TaCu2Al (Fm-3m)

This crystal was modelled from TiCu2Al (Fm-3m) by replacing Ti by Ta.

How was it computed?
r2SCAN: meta-GGA DFT (our DFT code), gave the structure
HSE06: hybrid DFT (our DFT code), relaxed for itself

Computing times, on virtual CPUs of a shared AMD EPYC server
Method | k-points | One run
r2SCAN (our DFT code) | 11×11×11 | 15 s on 1 CPU
r2SCAN+SOC (our DFT code) | 11×11×11 | 26 s on 1 CPU
HSE06 (our DFT code) | 9×9×9 | 25 s on 4 CPUs
RPA@r2SCAN (VASP) | n/a | not given
One run is the wall time to compute the 4-atom cell from scratch, at fixed geometry with those k-points, plus any analysis of its bands, orbitals and charges, which differs between methods. The RPA's time for a cell covers about twenty starts of its program, on the primitive cell and several k-meshes, which count as one run.

The plasma energy is the unscreened one, from the bands' slopes on the Fermi surface, which was sampled on a fine grid of its own, and not on the k-mesh. It is not the plasmon's energy, which is shifted by transitions between bands. Among metals that have been measured, Drude fits to optical data mostly come within 10% of such values for simple and noble metals. They are up to about 40% lower for transition metals and their compounds, and lower still for strongly correlated ones. Spin-orbit coupling can matter with Ta: in tests on metals with 5d elements, it lowered the plasma energy by 5% typically and 17% at most. The resistivity is only the part that phonons cause in a perfect, ordered crystal, by the Boltzmann equation with harmonic phonons and no thermal expansion. In tests, half of 74 compounds measured 1.1 to 2 times r2SCAN's value, or 1.2 to 2.1 times PBEsol's, in part from their defects. A quarter measured more, carbides often several times as much, and a few about a third less than was computed. Spin-orbit coupling is left out, and can matter with Ta: in tests with Ta, W, Re, Ir and Pt, leaving it out put the resistivity 4 to 36% low. HSE06 tends to make a metal's bands too wide and its moments too large, so a GGA is often nearer to measurement.

Where are the atoms?
The crystal is cubic (Fm-3m). Its primitive cell in JSON:
{"lattice_angstrom": [[0.0, 3.027, 3.027], [3.027, 0.0, 3.027], [3.027, 3.027, 0.0]], "species": ["Al", "Ta", "Cu", "Cu"], "fractional": [[0.5, 0.5, 0.5], [0.0, 0.0, 0.0], [0.25, 0.25, 0.25], [0.75, 0.75, 0.75]]}

What does the calculation predict?
Formation energy (eV/atom): r2SCAN gives −0.030, HSE06 gives 0.009
Volume per atom (Å³): r2SCAN gives 13.87, HSE06 gives 14.01
Resistivity from phonons at 300 K (mean over directions), in μΩ cm: r2SCAN gives 27.2
Drude plasma energy (mean over directions), in eV: r2SCAN gives 4.50

It has no band gap in r2SCAN, and the states at the Fermi level are mainly Ta d. It has none in HSE06 either.

What is known of its stability?
At 0 K, r2SCAN finds no imaginary vibration in a supercell of 256 atoms. The RPA's numerical error is about 5 meV per atom in a crystal with a clear gap and 15 in one without, or at times three times that, so it doesn't resolve smaller differences. In RPA@r2SCAN (VASP), at the r2SCAN geometry, this crystal's formation energy from the elements is −0.001 eV/atom.